Relaxed structures: Fe3Ge

The amount of As in Fe3Ge was varied, by putting it in place of one Ge atom in cells of 32 and 16 atoms. In each cell the atoms and the lattice relaxed.

As substituting for Ge in Fe3Ge (Pm-3m), 12.5% As, spin-polarized, relaxed in PBEsol (Quantum ESPRESSO):
{"group": "Pm-3m", "cell": {"a": 7.172}, "sites": [["As", "1a", 0, 0, 0], ["Fe", "12i", 0, 0.2505, 0.2505], ["Fe", "12j", 0.2499, 0.2499, 0.5], ["Ge", "1b", 0.5, 0.5, 0.5], ["Ge", "3c", 0, 0.5, 0.5], ["Ge", "3d", 0, 0, 0.5]]}

As substituting for Ge in Fe3Ge (Pm-3m), 25% As, spin-polarized, relaxed in PBEsol (Quantum ESPRESSO):
{"group": "Im-3m", "cell": {"a": 7.176}, "sites": [["As", "2a", 0, 0, 0], ["Fe", "24h", 0, 0.2507, 0.2507], ["Ge", "6b", 0, 0, 0.5]]}
